Relaxed structures: Mo4S5Se3

The amount of Sb in Mo4S5Se3 was varied, by putting it in place of one S atom (site 1 of 5) in cells of 36 and 12 atoms. In each cell the atoms and the lattice relaxed.

Sb substituting for S (site 1 of 5) in Mo4S5Se3 (P3m1), 6.67% Sb, spin-polarized, relaxed in r2SCAN+D3(BJ) (VASP):
{"group": "P31m", "cell": {"a": 5.587, "c": 25.357}, "sites": [["Mo", "1a", 0, 0, 0.1263], ["Mo", "1a", 0, 0, 0.626], ["Mo", "2b", "1/3", "2/3", 0.1261], ["Mo", "2b", "1/3", "2/3", 0.6259], ["Mo", "3c", 0, 0.6591, 0.3759], ["Mo", "3c", 0, 0.6667, 0.8764], ["S", "1a", 0, 0, 0.9364], ["S", "2b", "1/3", "2/3", 0.3157], ["S", "2b", "1/3", "2/3", 0.9365], ["S", "3c", 0, 0.6665, 0.1862], ["S", "3c", 0, 0.6666, 0.6865], ["S", "3c", 0, 0.667, 0.5653], ["Sb", "1a", 0, 0, 0.2976], ["Se", "1a", 0, 0, 0.4399], ["Se", "1a", 0, 0, 0.8095], ["Se", "2b", "1/3", "2/3", 0.4439], ["Se", "2b", "1/3", "2/3", 0.8095], ["Se", "3c", 0, 0.6667, 0.0593]]}

Sb substituting for S (site 1 of 5) in Mo4S5Se3 (P3m1), 6.67% Sb, spin-polarized, relaxed in rev-vdW-DF2 (VASP):
{"group": "P31m", "cell": {"a": 5.585, "c": 25.37}, "sites": [["Mo", "1a", 0, 0, 0.1263], ["Mo", "1a", 0, 0, 0.626], ["Mo", "2b", "1/3", "2/3", 0.1263], ["Mo", "2b", "1/3", "2/3", 0.626], ["Mo", "3c", 0, 0.6608, 0.3759], ["Mo", "3c", 0, 0.6667, 0.8764], ["S", "1a", 0, 0, 0.937], ["S", "2b", "1/3", "2/3", 0.3154], ["S", "2b", "1/3", "2/3", 0.937], ["S", "3c", 0, 0.6666, 0.6871], ["S", "3c", 0, 0.6667, 0.1868], ["S", "3c", 0, 0.667, 0.5648], ["Sb", "1a", 0, 0, 0.2965], ["Se", "1a", 0, 0, 0.4411], ["Se", "1a", 0, 0, 0.8087], ["Se", "2b", "1/3", "2/3", 0.4446], ["Se", "2b", "1/3", "2/3", 0.8087], ["Se", "3c", 0, 0.6667, 0.0585]]}

Sb substituting for S (site 1 of 5) in Mo4S5Se3 (P3m1), 20% Sb, relaxed in r2SCAN+D3(BJ) (VASP):
12
Lattice="-3.2159 0 0 1.6079 2.785 0 0 0 -26.0495" pbc="T T T"
Se -1.608 0.928 -24.664
Mo 0 0 -22.965
S -1.608 0.928 -21.437
Sb 0 0 -18.145
Mo -1.608 0.928 -15.965
Se 0 0 -14.307
S -1.608 0.928 -11.161
Mo 0 0 -9.62
S -1.608 0.928 -8.082
Se 0 0 -4.958
Mo -1.608 0.928 -3.259
S 0 0 -1.733

Sb substituting for S (site 1 of 5) in Mo4S5Se3 (P3m1), 20% Sb, relaxed in rev-vdW-DF2 (VASP):
12
Lattice="-3.2179 0 0 1.6089 2.7868 0 0 0 -26.044" pbc="T T T"
Se -1.609 0.929 -24.67
Mo 0 0 -22.951
S -1.609 0.929 -21.409
Sb 0 0 -18.17
Mo -1.609 0.929 -15.973
Se 0 0 -14.294
S -1.609 0.929 -11.172
Mo 0 0 -9.617
S -1.609 0.929 -8.065
Se 0 0 -4.973
Mo -1.609 0.929 -3.254
S 0 0 -1.715
